Relaxed structures: H4NF

Biaxial strain was applied to H4NF in the (0001) plane. Positive strain is tensile. The atoms and the rest of the lattice relaxed, so that the only stress is the imposed one.

H4NF (P63mc), -1% biaxial strain in the (0001) plane, relaxed in LDA:
{"group": "P6_3mc", "cell": {"a": 4.298, "c": 7.132}, "sites": [["F", "2b", "1/3", "2/3", 0.0013], ["H", "2b", "1/3", "2/3", 0.225], ["H", "6c", 0.0655, 0.5328, 0.4235], ["N", "2b", "1/3", "2/3", 0.3733]]}

H4NF (P63mc), -1% biaxial strain in the (0001) plane, relaxed in r2SCAN:
{"group": "P6_3mc", "cell": {"a": 4.387, "c": 7.251}, "sites": [["F", "2b", "1/3", "2/3", 0.0005], ["H", "2b", "1/3", "2/3", 0.2303], ["H", "6c", 0.0754, 0.5377, 0.4219], ["N", "2b", "1/3", "2/3", 0.3737]]}

H4NF (P63mc), -0.5% biaxial strain in the (0001) plane, relaxed in LDA:
{"group": "P6_3mc", "cell": {"a": 4.32, "c": 7.085}, "sites": [["F", "2b", "1/3", "2/3", 0.9996], ["H", "2b", "1/3", "2/3", 0.2245], ["H", "6c", 0.0666, 0.5333, 0.424], ["N", "2b", "1/3", "2/3", 0.374]]}

H4NF (P63mc), -0.5% biaxial strain in the (0001) plane, relaxed in r2SCAN:
{"group": "P6_3mc", "cell": {"a": 4.409, "c": 7.203}, "sites": [["F", "2b", "1/3", "2/3", 0.9988], ["H", "2b", "1/3", "2/3", 0.2298], ["H", "6c", 0.0764, 0.5382, 0.4225], ["N", "2b", "1/3", "2/3", 0.3742]]}

H4NF (P63mc), +0.5% biaxial strain in the (0001) plane, relaxed in LDA:
{"group": "P6_3mc", "cell": {"a": 4.363, "c": 6.99}, "sites": [["F", "2b", "1/3", "2/3", 0.9962], ["H", "2b", "1/3", "2/3", 0.2236], ["H", "6c", 0.0686, 0.5343, 0.425], ["N", "2b", "1/3", "2/3", 0.3752]]}

H4NF (P63mc), +0.5% biaxial strain in the (0001) plane, relaxed in r2SCAN:
{"group": "P6_3mc", "cell": {"a": 4.454, "c": 7.107}, "sites": [["F", "2b", "1/3", "2/3", 0.9955], ["H", "2b", "1/3", "2/3", 0.2288], ["H", "6c", 0.0786, 0.5393, 0.4235], ["N", "2b", "1/3", "2/3", 0.3754]]}

H4NF (P63mc), +1% biaxial strain in the (0001) plane, relaxed in LDA:
{"group": "P6_3mc", "cell": {"a": 4.385, "c": 6.941}, "sites": [["F", "2b", "1/3", "2/3", 0.9945], ["H", "2b", "1/3", "2/3", 0.2231], ["H", "6c", 0.0697, 0.5348, 0.4256], ["N", "2b", "1/3", "2/3", 0.3759]]}

H4NF (P63mc), +1% biaxial strain in the (0001) plane, relaxed in r2SCAN:
{"group": "P6_3mc", "cell": {"a": 4.476, "c": 7.057}, "sites": [["F", "2b", "1/3", "2/3", 0.9938], ["H", "2b", "1/3", "2/3", 0.2283], ["H", "6c", 0.0796, 0.5398, 0.4241], ["N", "2b", "1/3", "2/3", 0.3759]]}

H4NF (P63mc), +1% biaxial strain in the (0001) plane, other dimensions held, relaxed in LDA:
{"group": "P6_3mc", "cell": {"a": 4.385, "c": 7.038}, "sites": [["F", "2b", "1/3", "2/3", 0.9966], ["H", "2b", "1/3", "2/3", 0.2244], ["H", "6c", 0.0698, 0.5349, 0.4247], ["N", "2b", "1/3", "2/3", 0.3751]]}

H4NF (P63mc), +1% biaxial strain in the (0001) plane, other dimensions held, relaxed in r2SCAN:
{"group": "P6_3mc", "cell": {"a": 4.476, "c": 7.155}, "sites": [["F", "2b", "1/3", "2/3", 0.9959], ["H", "2b", "1/3", "2/3", 0.2296], ["H", "6c", 0.0798, 0.5399, 0.4231], ["N", "2b", "1/3", "2/3", 0.3752]]}
